TiMoNi4 (F-43m)

TiMoNi4 was derived from TiMoCo4 (F-43m; itself made from NbCo2 by substitution) by replacing Co by Ni.

Structure relaxed by PBEsol in the program VASP. Relaxed separately: the machine-learned potential PET-OMat-S.

Computing times, on virtual CPUs of a shared server
Method | k-points | One run
PBEsol (VASP) | 9×9×9 | 3.2 min on 1 CPU
PET-OMat-S | n/a | under 1 s on 1 CPU
One run is the wall time to compute the 6-atom cell from scratch, at fixed geometry with those k-points, plus any analysis of its bands, orbitals and charges, which differs between methods.

The density of states is a broadened average over interpolated bands, and can be 20% or more from the value at the Fermi level itself. Bulk TiMoNi4 was computed with parallel spins. At its relaxed geometry under PBEsol, one antiparallel start ends within 15 meV per magnetic atom, so the true order is left open.

Property | Method and value
Formation energy (eV/atom) | PBEsol gives −0.161, PET-OMat-S gives −0.149
Spin moment per atom (μB) | PBEsol gives 0.30
Volume per atom (Å³) | PBEsol gives 11.97, PET-OMat-S gives 12.38
Bulk modulus (GPa) | PET-OMat-S gives 197
Density of states at E_F (states/eV per atom) | PBEsol gives 1.51

It has no band gap in PBEsol, and the states at the Fermi level are mainly Ni d and Mo d.

At 0 K, PET-OMat-S finds no imaginary vibration in a supercell of 48 atoms.

data_TiMoNi4
_symmetry_space_group_name_H-M 'F-43m'
_symmetry_Int_Tables_number 216
_cell_length_a 6.598
_cell_length_b 6.598
_cell_length_c 6.598
_cell_angle_alpha 90
_cell_angle_beta 90
_cell_angle_gamma 90
loop_
_atom_site_label
_atom_site_fract_x
_atom_site_fract_y
_atom_site_fract_z
Ti1 0.25 0.25 0.25
Ni1 0.1253 0.1253 0.6253
Mo1 0 0 0